Hexagonal Hf3Zr3GaBi2 from first principles

The starting structure is a calculated one from the Open Quantum Materials Database.

Method
Structure relaxed by r2SCAN in the program VASP. Also run on that structure: the hybrid HSE06 (VASP). Relaxed separately: PBEsol (VASP) and the machine-learned potential MACE-MPA-0.

Computing times, on virtual CPUs of a shared Intel Xeon server
Method | k-points | One run
r2SCAN (VASP) | 5×5×8 | not given
r2SCAN (GPAW) | 5×5×8 | 14 min on 8 CPUs
PBEsol (VASP) | 5×5×8 | not given
MGGAC (VASP) | 5×5×8 | not given
LAK (VASP) | 5×5×8 | not given
HSE06 (VASP) | 6×6×8 | not given
MACE-MPA-0 | n/a | under 1 s on 1 CPU
One run is the wall time to compute the 9-atom cell from scratch, at fixed geometry with those k-points, plus any analysis of its bands, orbitals and charges, which differs between methods. HSE06 (VASP) takes its exact exchange from every second k-point along each axis.

HSE06 tends to make a metal's bands too wide and its moments too large, so a GGA is often nearer to measurement. The density of states is a broadened average over interpolated bands, and can be 20% or more from the value at the Fermi level itself.

Structure
The crystal is hexagonal, P-62m (No. 189), with a = 7.622 Å, c = 3.987 Å. Its sites are Ga 1b (0, 0, 1/2); Zr 3g (0, 0.3942, 1/2); Hf 3f (0, 0.7645, 0); Bi 2c (1/3, 2/3, 0).

Stability
At 0 K, MACE-MPA-0 finds no imaginary vibration in a supercell of 18 atoms.

Properties
Property | r2SCAN | HSE06 | PBEsol | MACE-MPA-0
Formation energy (eV/atom) | −0.483 | n/a | −0.453 | −0.362
Volume per atom (Å³) | 22.29 | n/a | 21.71 | 22.32
Bulk modulus (GPa) | n/a | n/a | n/a | 104
Density of states at E_F (states/eV per atom) | 0.35 | 0.25 | 0.38 | n/a

It has no band gap in r2SCAN, and the states at the Fermi level are mainly Zr d and Hf d. It has none in HSE06 either.